Pb2NbTiO6 (P4mm)

Pb2NbTiO6 was derived from Ba2HfTiO6 (Pm; itself made from BaTiO3 by substitution) by replacing Ba by Pb, then replacing Hf by Nb.

Method
We optimised the atoms and lattice with plane-wave PBEsol in VASP, keeping the symmetry. For comparison we relaxed it with the machine-learned potential MACE-MPA-0.

Computing times, on virtual CPUs of a shared server
Method | k-points | One run
PBEsol (VASP) | 6×6×8 | 3.9 min on 1 CPU
MACE-MPA-0 | n/a | under 1 s on 1 CPU
One run is the wall time to compute the 10-atom cell from scratch, at fixed geometry with those k-points, plus any analysis of its bands, orbitals and charges, which differs between methods.

The density of states is a broadened average over interpolated bands, and can be 20% or more from the value at the Fermi level itself.

Structure
The crystal is tetragonal (P4mm). Its primitive cell in POSCAR format:
Pb2NbTiO6
1.0
0.0115 0 -5.6231
0 -5.6231 0
-3.9963 0 -0.0082
O Ti Pb Nb
6 1 2 1
Direct
0.7453 0.7489 0.5116
0.4942 0 0.008
0.7453 0.2511 0.5116
0.2432 0.2511 0.5116
0.9942 0.5 0.0091
0.2432 0.7489 0.5116
0.9942 0.5 0.5061
0.9942 0 0.991
0.4942 0.5 0.991
0.4942 0 0.5063

Stability
At 0 K, MACE-MPA-0 finds no imaginary vibration in a supercell of 80 atoms.

Properties
Property | Method and value
Formation energy (eV/atom) | PBEsol gives −2.264, MACE-MPA-0 gives −2.269
Volume per atom (Å³) | PBEsol gives 12.64, MACE-MPA-0 gives 13.80
Bulk modulus (GPa) | MACE-MPA-0 gives 59
Density of states at E_F (states/eV per atom) | PBEsol gives 0.26

It has no band gap in PBEsol, and the states at the Fermi level are mainly Nb d and Ti d.